Relaxed structures: InAl3BN5

In InAl3BN5, every N atom was replaced by P or As. Each began in the structure of InAl3BN5, and the atoms and the lattice relaxed within its symmetry.

InAl3BP5 (Cm), relaxed in HSE06 (VASP):
{"group": "Cm", "cell": {"a": 12.502, "b": 3.762, "c": 9.326, "beta": 118.33}, "sites": [["Al", "2a", 0.0085, 0, 0.0172], ["Al", "2a", 0.0878, 0.5, 0.3884], ["Al", "2a", 0.2103, 0, 0.8189], ["B", "2a", 0.298, 0.5, 0.1976], ["In", "2a", 0.397, 0, 0.5847], ["P", "2a", 0.1184, 0.5, 0.6578], ["P", "2a", 0.2167, 0, 0.0785], ["P", "2a", 0.2808, 0.5, 0.3979], ["P", "2a", 0.4104, 0, 0.8625], ["P", "2a", 0.4722, 0.5, 0.2465]]}

InAl3BP5 (Cm), relaxed in PBEsol (VASP):
{"group": "Cm", "cell": {"a": 12.493, "b": 3.757, "c": 9.317, "beta": 118.32}, "sites": [["Al", "2a", 0.2897, 0.5, 0.1803], ["Al", "2a", 0.4124, 0, 0.6119], ["Al", "2a", 0.4911, 0.5, 0.9824], ["B", "2a", 0.2022, 0, 0.8027], ["In", "2a", 0.103, 0.5, 0.4159], ["P", "2a", 0.0286, 0, 0.7539], ["P", "2a", 0.0895, 0.5, 0.1381], ["P", "2a", 0.2194, 0, 0.6027], ["P", "2a", 0.2826, 0.5, 0.92], ["P", "2a", 0.3814, 0, 0.3421]]}

InAl3BP5 (Cm), relaxed in r2SCAN (VASP):
{"group": "Cm", "cell": {"a": 12.516, "b": 3.773, "c": 9.333, "beta": 118.34}, "sites": [["Al", "2a", 0.0083, 0, 0.0168], ["Al", "2a", 0.0878, 0.5, 0.3885], ["Al", "2a", 0.2101, 0, 0.8183], ["B", "2a", 0.2983, 0.5, 0.1981], ["In", "2a", 0.397, 0, 0.585], ["P", "2a", 0.1186, 0.5, 0.6578], ["P", "2a", 0.2161, 0, 0.0774], ["P", "2a", 0.2807, 0.5, 0.3983], ["P", "2a", 0.4104, 0, 0.8631], ["P", "2a", 0.4728, 0.5, 0.2467]]}

InAl3BAs5 (Cm), relaxed in PBEsol (VASP):
{"group": "Cm", "cell": {"a": 13.011, "b": 3.919, "c": 9.694, "beta": 118.48}, "sites": [["Al", "2a", 0.008, 0, 0.0162], ["Al", "2a", 0.0879, 0.5, 0.3888], ["Al", "2a", 0.2099, 0, 0.8186], ["As", "2a", 0.1181, 0.5, 0.658], ["As", "2a", 0.2162, 0, 0.0782], ["As", "2a", 0.2815, 0.5, 0.4007], ["As", "2a", 0.4099, 0, 0.8611], ["As", "2a", 0.4732, 0.5, 0.2465], ["B", "2a", 0.2976, 0.5, 0.1972], ["In", "2a", 0.3977, 0, 0.5847]]}

InAl3BAs5 (Cm), relaxed in r2SCAN (VASP):
{"group": "Cm", "cell": {"a": 13.023, "b": 3.93, "c": 9.7, "beta": 118.49}, "sites": [["Al", "2a", 0.2903, 0.5, 0.1828], ["Al", "2a", 0.4119, 0, 0.6107], ["Al", "2a", 0.4926, 0.5, 0.9845], ["As", "2a", 0.0255, 0, 0.753], ["As", "2a", 0.0902, 0.5, 0.1377], ["As", "2a", 0.2185, 0, 0.5983], ["As", "2a", 0.285, 0.5, 0.9243], ["As", "2a", 0.3819, 0, 0.3421], ["B", "2a", 0.2019, 0, 0.8021], ["In", "2a", 0.1023, 0.5, 0.4144]]}
